Relaxed structures: GaAl5

In GaAl5, one Ga atom in 4 was replaced by Cu, In or Sn. All runs used one cell of 24 atoms, in which the atoms and the lattice relaxed.

GaAl5 (P-6m2), relaxed in r2SCAN:
{"group": "P-6m2", "cell": {"a": 2.831, "c": 14.017}, "sites": [["Al", "1d", "1/3", "2/3", 0.5], ["Al", "2g", 0, 0, 0.3348], ["Al", "2h", "1/3", "2/3", 0.169], ["Ga", "1a", 0, 0, 0]]}

GaAl5 (P-6m2), relaxed in r2SCAN+D3(BJ):
{"group": "P-6m2", "cell": {"a": 2.814, "c": 13.913}, "sites": [["Al", "1d", "1/3", "2/3", 0.5], ["Al", "2g", 0, 0, 0.3346], ["Al", "2h", "1/3", "2/3", 0.1687], ["Ga", "1a", 0, 0, 0]]}

Cu substituting for Ga in GaAl5 (P-6m2), 1 in 4, relaxed in r2SCAN:
{"group": "P-6m2", "cell": {"a": 5.629, "c": 13.917}, "sites": [["Al", "1f", "2/3", "1/3", 0.5], ["Al", "2g", 0, 0, 0.3314], ["Al", "2i", "2/3", "1/3", 0.169], ["Al", "3k", 0.1668, 0.3336, 0.5], ["Al", "6n", 0.0017, 0.5009, 0.3325], ["Al", "6n", 0.1654, 0.3308, 0.1624], ["Cu", "1a", 0, 0, 0], ["Ga", "3j", 0.5025, 0.005, 0]]}

Cu substituting for Ga in GaAl5 (P-6m2), 1 in 4, relaxed in PBEsol:
{"group": "P-6m2", "cell": {"a": 5.666, "c": 13.947}, "sites": [["Al", "1f", "2/3", "1/3", 0.5], ["Al", "2g", 0, 0, 0.3308], ["Al", "2i", "2/3", "1/3", 0.169], ["Al", "3k", 0.1665, 0.3331, 0.5], ["Al", "6n", 0.0021, 0.5011, 0.3324], ["Al", "6n", 0.1651, 0.3301, 0.161], ["Cu", "1a", 0, 0, 0], ["Ga", "3j", 0.5029, 0.0057, 0]]}

Cu substituting for Ga in GaAl5 (P-6m2), 1 in 4, relaxed in r2SCAN+D3(BJ):
{"group": "P-6m2", "cell": {"a": 5.592, "c": 13.828}, "sites": [["Al", "1f", "2/3", "1/3", 0.5], ["Al", "2g", 0, 0, 0.3314], ["Al", "2i", "2/3", "1/3", 0.1687], ["Al", "3k", 0.1668, 0.3335, 0.5], ["Al", "6n", 0.0016, 0.5008, 0.3324], ["Al", "6n", 0.1654, 0.3308, 0.1624], ["Cu", "1a", 0, 0, 0], ["Ga", "3j", 0.5024, 0.0047, 0]]}

In substituting for Ga in GaAl5 (P-6m2), 1 in 4, relaxed in r2SCAN:
{"group": "P-6m2", "cell": {"a": 5.705, "c": 14.148}, "sites": [["Al", "1f", "2/3", "1/3", 0.5], ["Al", "2g", 0, 0, 0.3379], ["Al", "2i", "2/3", "1/3", 0.1695], ["Al", "3k", 0.1667, 0.3335, 0.5], ["Al", "6n", 0.1684, 0.3368, 0.1753], ["Al", "6n", 0.5007, 0.0014, 0.3377], ["Ga", "3j", 0.0026, 0.5013, 0], ["In", "1a", 0, 0, 0]]}

In substituting for Ga in GaAl5 (P-6m2), 1 in 4, relaxed in PBEsol:
{"group": "P-6m2", "cell": {"a": 5.729, "c": 14.214}, "sites": [["Al", "1f", "2/3", "1/3", 0.5], ["Al", "2g", 0, 0, 0.3376], ["Al", "2i", "2/3", "1/3", 0.1686], ["Al", "3k", 0.1668, 0.3336, 0.5], ["Al", "6n", 0.1684, 0.3368, 0.1747], ["Al", "6n", 0.5008, 0.0016, 0.3375], ["Ga", "3j", 0.0026, 0.5013, 0], ["In", "1a", 0, 0, 0]]}

In substituting for Ga in GaAl5 (P-6m2), 1 in 4, relaxed in r2SCAN+D3(BJ):
{"group": "P-6m2", "cell": {"a": 5.67, "c": 14.043}, "sites": [["Al", "1f", "2/3", "1/3", 0.5], ["Al", "2g", 0, 0, 0.3379], ["Al", "2i", "2/3", "1/3", 0.1691], ["Al", "3k", 0.1667, 0.3335, 0.5], ["Al", "6n", 0.1684, 0.3367, 0.1751], ["Al", "6n", 0.5007, 0.0015, 0.3375], ["Ga", "3j", 0.0024, 0.5012, 0], ["In", "1a", 0, 0, 0]]}

Sn substituting for Ga in GaAl5 (P-6m2), 1 in 4, relaxed in r2SCAN:
{"group": "P-6m2", "cell": {"a": 5.723, "c": 14.122}, "sites": [["Al", "1f", "2/3", "1/3", 0.5], ["Al", "2g", 0, 0, 0.3384], ["Al", "2i", "2/3", "1/3", 0.1711], ["Al", "3k", 0.1666, 0.3332, 0.5], ["Al", "6n", 0.1686, 0.3372, 0.1767], ["Al", "6n", 0.5009, 0.0017, 0.3385], ["Ga", "3j", 0.0016, 0.5008, 0], ["Sn", "1a", 0, 0, 0]]}

Sn substituting for Ga in GaAl5 (P-6m2), 1 in 4, relaxed in PBEsol:
{"group": "P-6m2", "cell": {"a": 5.742, "c": 14.217}, "sites": [["Al", "1f", "2/3", "1/3", 0.5], ["Al", "2g", 0, 0, 0.338], ["Al", "2i", "2/3", "1/3", 0.1698], ["Al", "3k", 0.1666, 0.3333, 0.5], ["Al", "6n", 0.1686, 0.3373, 0.176], ["Al", "6n", 0.5009, 0.0019, 0.3381], ["Ga", "3j", 0.0017, 0.5008, 0], ["Sn", "1a", 0, 0, 0]]}

Sn substituting for Ga in GaAl5 (P-6m2), 1 in 4, relaxed in r2SCAN+D3(BJ):
{"group": "P-6m2", "cell": {"a": 5.688, "c": 14.022}, "sites": [["Al", "1f", "2/3", "1/3", 0.5], ["Al", "2g", 0, 0, 0.3383], ["Al", "2i", "2/3", "1/3", 0.1706], ["Al", "3k", 0.1666, 0.3333, 0.5], ["Al", "6n", 0.1686, 0.3372, 0.1764], ["Al", "6n", 0.5009, 0.0017, 0.3383], ["Ga", "3j", 0.0016, 0.5008, 0], ["Sn", "1a", 0, 0, 0]]}
